Tetragonal RhGe2 from first principles

This crystal was derived from RhSn2 (I4/mcm) by replacing Sn by Ge.

PBEsol: plane-wave DFT (our DFT code), gave the structure
HSE06: hybrid DFT (our DFT code), relaxed for itself
PET-OMAD-S: machine-learned potential, relaxed for itself

Computing times, on virtual CPUs of a shared AMD EPYC server
Method | k-points | One run
PBEsol (our DFT code) | 8×8×8 | 28 s on 1 CPU
r2SCAN (our DFT code) | 8×8×8 | 18 s on 1 CPU
MS-B86bl (VASP) | 8×8×8 | not given
HISS (our DFT code) | 7×7×7 | 45 s on 4 CPUs
HSE06 (our DFT code) | 7×7×7 | 43 s on 4 CPUs
RPA@r2SCAN (VASP) | n/a | not given
PET-OMAD-S | n/a | under 1 s on 1 CPU
One run is the wall time to compute the 6-atom cell from scratch, at fixed geometry with those k-points, plus any analysis of its bands, orbitals and charges, which differs between methods. The RPA's time for a cell covers about twenty starts of its program, on the primitive cell and several k-meshes, which count as one run.

HSE06 tends to make a metal's bands too wide and its moments too large, so a GGA is often nearer to measurement. The density of states is a broadened average over interpolated bands, and can be 20% or more from the value at the Fermi level itself.

The crystal is tetragonal (I4/mcm). Its primitive cell in JSON:
{"lattice_angstrom": [[-2.9197, 2.9197, 2.7204], [2.9197, -2.9197, 2.7204], [2.9197, 2.9197, -2.7204]], "species": ["Rh", "Rh", "Ge", "Ge", "Ge", "Ge"], "fractional": [[0.25, 0.25, 0.0], [0.75, 0.75, 0.0], [0.6538, 0.1538, 0.8077], [0.3462, 0.8462, 0.1923], [0.1538, 0.3462, 0.5], [0.8462, 0.6538, 0.5]]}

Formation energy (eV/atom): PBEsol gives −0.378, HSE06 gives −0.409, PET-OMAD-S gives −0.390
Volume per atom (Å³): PBEsol gives 15.46, HSE06 gives 15.45, PET-OMAD-S gives 15.43
Bulk modulus (GPa): PBEsol gives 157, HSE06 gives 161, PET-OMAD-S gives 140
Density of states at E_F (states/eV per atom): PBEsol gives 0.41, HSE06 gives 0.33
Shear modulus (GPa): PBEsol gives 62, HSE06 gives 56, PET-OMAD-S gives 51

It has no band gap in PBEsol. It has none in HISS or HSE06 either. Local-orbital optB88-vdW in the program CP2K disagrees on the formation energy, giving −0.194 eV/atom. r2SCAN in our DFT code disagrees on the formation energy, giving −0.248 eV/atom.

At 0 K, PBEsol finds no imaginary vibration at the zone centre. The RPA's numerical error is about 5 meV per atom in a crystal with a clear gap and 15 in one without, or at times three times that, so it doesn't resolve smaller differences. In RPA@r2SCAN (VASP), at the PBEsol geometry and so with some strain energy, this crystal's formation energy from the elements is −0.259 eV/atom.